Relaxed structures: K2HCl

Films of K2HCl with (11-20) faces were cut to different thicknesses. Each has the bulk's composition, and bare surfaces. Indices refer to the conventional cell of the ordered crystal (R-3m). On the cubic axes of the simpler crystal in which H and Cl aren't told apart, (11-20) is of the type {110}. The in-plane lattice was held at the bulk's, and all atoms relaxed.

The (11-20) surface of K2HCl (R-3m), 4.3 Å film, relaxed in PBE (GPAW):
8
Lattice="7.4362 0.0016 0 -2.4531 6.9768 0 0 0 15.1466" pbc="T T F"
Cl -1.227 3.488 6.327
K 1.418 1.621 6.707
K 3.565 5.357 6.707
H 3.718 0.001 7.068
H 2.492 3.489 8.079
K 4.792 1.869 8.44
K 0.191 5.11 8.44
Cl 0 0 8.82

The (11-20) surface of K2HCl (R-3m), 6.4 Å film, relaxed in PBE (GPAW):
12
Lattice="7.4362 0.0016 0 -2.4531 6.9768 0 0 0 17.2933" pbc="T T F"
Cl -1.227 3.488 6.36
K 1.516 1.687 6.615
K 3.467 5.291 6.615
H 3.718 0.001 6.839
Cl 0 0 8.647
K 4.876 1.789 8.647
H 2.492 3.489 8.647
K 0.107 5.19 8.647
H 3.718 0.001 10.455
K 1.516 1.687 10.679
K 3.467 5.291 10.679
Cl -1.227 3.488 10.934

The (11-20) surface of K2HCl (R-3m), 8.6 Å film, relaxed in PBE (GPAW):
16
Lattice="7.4362 0.0016 0 -2.4531 6.9768 0 0 0 19.4399" pbc="T T F"
Cl -1.227 3.488 6.28
K 1.47 1.697 6.602
K 3.513 5.281 6.602
H 3.718 0.001 6.913
H 2.492 3.489 8.356
K 4.837 1.811 8.505
K 0.146 5.167 8.505
Cl 0 0 8.638
Cl -1.227 3.488 10.802
K 1.373 1.679 10.934
K 3.61 5.299 10.934
H 3.718 0.001 11.084
H 2.492 3.489 12.527
K 4.74 1.793 12.838
K 0.243 5.185 12.838
Cl 0 0 13.16
